Computed properties of Ti3V2WRh3Ga3 (Imm2)

This crystal was derived from TiVRhGa (F-43m) by replacing 33.3% of the V by W in an ordered pattern.

We optimised the atoms and lattice with plane-wave r2SCAN in our DFT code, keeping the symmetry. For comparison we relaxed it with the hybrid HSE06 (our DFT code) and PBEsol (our DFT code).

Computing times, on virtual CPUs of a shared AMD EPYC server
Method | k-points | One run
r2SCAN (our DFT code) | 7×7×7 | 3.6 min on 2 CPUs
PBEsol (our DFT code) | 7×7×7 | 3.3 min on 1 CPU
r2SCAN+D3(BJ) (our DFT code) | 7×7×7 | 1.9 min on 2 CPUs
HSE06 (our DFT code) | 7×7×7 | 3.4 min on 16 CPUs
HISS (our DFT code) | 7×7×7 | 3.2 min on 16 CPUs
PBEsol+DMFT (w2dynamics) | 8×8×8 | not given
One run is the wall time to compute the 12-atom cell from scratch, at fixed geometry with those k-points, plus any analysis of its bands, orbitals and charges, which differs between methods. DMFT's k-points and times are for primitive cells, which can have fewer atoms, and one run covers its bands and all the iterations of its loop.

r2SCAN tends to overstate a metal's moments. HSE06 tends to make a metal's bands too wide and its moments too large, so a GGA is often nearer to measurement. Bulk Ti3V2WRh3Ga3 was computed with parallel spins. At its relaxed geometry under PBEsol, the lower of two antiparallel starts ends about 20 meV per magnetic atom higher, and no other order was tried.

The crystal is orthorhombic (Imm2). Its primitive cell in extended XYZ format, in Å:
12
Lattice="0 -3.0853 3.0853 -6.1405 0 0 3.0703 -6.1661 -3.0808" pbc="T T T"
Ti -6.133 0 0
Ti -3.075 -3.085 0
Ti -0.005 -6.166 0.004
W -4.604 -1.543 1.543
V -1.538 -4.63 1.54
V 1.533 -4.621 -1.536
Ga 0.005 -3.075 0.011
Ga -3.065 -6.177 -0.006
Ga -3.086 0 0
Rh -1.521 -4.614 -1.529
Rh -1.553 -1.543 1.543
Rh -4.591 -4.637 1.534

Property | Method and value
Formation energy (eV/atom) | r2SCAN gives −0.545, HSE06 gives −0.729, PBEsol gives −0.416
Spin moment per atom (μB) | r2SCAN gives 0.64, HSE06 gives 0.66, PBEsol gives 0.59
Volume per atom (Å³) | r2SCAN gives 14.60, HSE06 gives 14.55, PBEsol gives 14.30
Bulk modulus (GPa) | PBEsol gives 187

It has no band gap in r2SCAN. It has none in HSE06 or HISS either. OFR2 in the program VASP has no result, as it failed a test of convergence. Dynamical mean-field theory (PBEsol+DMFT in w2dynamics; U = 4.5 eV and J = 0.67 eV on Rh d; U = 3.7 eV and J = 0.57 eV on Ti d; U = 4.9 eV and J = 0.64 eV on V d) describes the paramagnet at 600 K. Such results depend on U and J. The paramagnet is a bad metal, in which d electrons of V scatter too strongly to form quasiparticles, so it has no mass enhancement. It has unscreened d moments of up to 2.7 μB.

At 0 K, r2SCAN finds no imaginary vibration at the zone centre. Its r2SCAN energy of mixing from TiVRhGa and TiWRhGa in the F-43m structure is −7 meV/atom.